Relaxed structures: BaCd2Sb2

In BaCd2Sb2, every Sb atom was replaced by P or As. Each began in the structure of BaCd2Sb2, and the atoms and the lattice relaxed within its symmetry.

BaCd2As2 (P-3m1), held on the lattice of BaCd2Sb2, relaxed in PBEsol (VASP):
{"group": "P-3m1", "cell": {"a": 4.772, "c": 7.974}, "sites": [["As", "2d", "1/3", "2/3", 0.7298], ["Ba", "1a", 0, 0, 0], ["Cd", "2d", "1/3", "2/3", 0.3715]]}
